TlGaCl2F4 (C2/m)

TlGaCl2F4 was modelled from TlGaF6 (R-3) by replacing 33.3% of the F by Cl in an ordered pattern.

Method
Structure relaxed by r2SCAN in our DFT code. Also run on that structure: the hybrid HSE06 (our DFT code). Relaxed separately: PBEsol (our DFT code).

Computing times, on virtual CPUs of a shared AMD EPYC server
Method | k-points | One run
r2SCAN (our DFT code) | 6×6×6 | 48 s on 1 CPU
PBEsol (our DFT code) | 6×6×6 | 35 s on 1 CPU
r2SCAN+D3(BJ)-ATM (our DFT code) | 6×6×6 | 29 s on 1 CPU
HSE06 (our DFT code) | 4×4×4 | 61 s on 1 CPU
DD-RSH-CAM (our DFT code) | 4×4×4 | 1.7 min on 1 CPU
One run is the wall time to compute the 8-atom cell from scratch, at fixed geometry with those k-points, plus any analysis of its bands, orbitals and charges, which differs between methods. One run of DD-RSH-CAM (our DFT code) leaves out the run for its permittivity.

The cell's proportions changed by 22% as it relaxed. Spin-orbit coupling is left out of the properties listed below, though the crystal holds Tl.

Properties
Property | Method and value
Band gap (eV) | r2SCAN gives 1.64, HSE06 gives 2.59, PBEsol gives 1.14
Formation energy (eV/atom) | r2SCAN gives −1.943, PBEsol gives −1.744
Volume per atom (Å³) | r2SCAN gives 16.49, PBEsol gives 16.69
Mean static permittivity | r2SCAN gives 11.0
Bulk modulus (GPa) | PBEsol gives 25
Harmonic-mean electron mass (m_e) | r2SCAN gives 0.653, PBEsol gives 0.642

In r2SCAN the gap is indirect; the valence edge is mainly Cl p; the conduction edge is mainly Tl s and Cl p. The hybrid DD-RSH-CAM in our DFT code disagrees on the band gap, giving 4.31 eV. Local-orbital BLYP in the program SIESTA disagrees on the volume per atom, giving 18.78 Å³.

Stability
At 0 K, r2SCAN finds no imaginary vibration at the zone centre.

Structure
The crystal is monoclinic (C2/m). Its primitive cell in extended XYZ format, in Å:
8
Lattice="2.6142 1.3262 5.0218 -3.1764 1.8317 5.1765 0.1654 -2.9513 5.0327" pbc="T T T"
F 1.468 0.479 6.876
F -1.865 -0.273 8.355
F -0.534 -1.04 6.186
F 0.137 1.247 9.045
Cl -0.937 -0.892 11.402
Cl 0.54 1.099 3.829
Ga -0.198 0.103 7.616
Tl 0 0 0

Tl has 2 Cl at 2.40 and 4 F at 2.34 Å; Ga has 2 Cl at 2.49 and 4 F at 1.86 Å.